Relaxed structures: Au3In

The outermost plane of Au on both faces of a (100) film of Au3In was replaced by Li, Co or Cd. The film has 12 atoms in its cell. They relaxed, at the in-plane lattice that an earlier step gave it.

A (100) film of Au3In, about 7 Å thick, relaxed in PBEsol (VASP):
12
Lattice="5.9029 0 0 0 5.1383 0 0 0 17.7115" pbc="T T F"
In 2.951 1.705 6.325
Au 0 1.719 6.443
Au 1.44 4.278 6.48
Au 4.463 4.278 6.48
Au 1.516 0.885 8.856
Au 4.387 0.885 8.856
In 0 3.427 8.856
Au 2.951 3.428 8.856
Au 1.44 4.278 11.232
Au 4.463 4.278 11.232
Au 0 1.719 11.268
In 2.951 1.705 11.386

A (100) film of Au3In, about 7 Å thick, with Li for the outermost Au, relaxed in PBEsol (VASP):
12
Lattice="5.9029 0 0 0 5.1383 0 0 0 18.0476" pbc="T T F"
Li 0 1.66 6.795
In 2.951 1.747 6.831
Li 1.569 4.315 6.798
Li 4.334 4.315 6.798
Au 1.408 0.795 9.024
Au 4.495 0.795 9.024
In 0 3.374 9.024
Au 2.951 3.545 9.024
In 2.951 1.747 11.217
Li 1.569 4.315 11.25
Li 4.334 4.315 11.25
Li 0 1.66 11.253

A (100) film of Au3In, about 7 Å thick, with Co for the outermost Au, spin-polarized, relaxed in PBEsol (VASP):
12
Lattice="5.9029 0 0 0 5.1383 0 0 0 18.0476" pbc="T T F"
In 2.951 1.924 6.65
Co 0 1.312 6.933
Co 1.159 4.392 6.977
Co 4.744 4.392 6.977
Au 1.532 0.866 9.024
Au 4.37 0.866 9.024
In 0 3.215 9.024
Au 2.951 3.594 9.024
Co 0 1.312 11.115
Co 1.159 4.392 11.071
Co 4.744 4.392 11.071
In 2.951 1.924 11.398

A (100) film of Au3In, about 7 Å thick, with Cd for the outermost Au, relaxed in PBEsol (VASP):
12
Lattice="5.9029 0 0 0 5.1383 0 0 0 18.0476" pbc="T T F"
Cd 0 1.688 6.431
Cd 1.468 4.287 6.359
Cd 4.435 4.287 6.359
In 2.951 1.72 6.6
Au 1.472 0.85 9.024
Au 4.431 0.85 9.024
In 0 3.449 9.024
Au 2.951 3.468 9.024
In 2.951 1.72 11.447
Cd 0 1.688 11.616
Cd 1.468 4.287 11.689
Cd 4.435 4.287 11.689
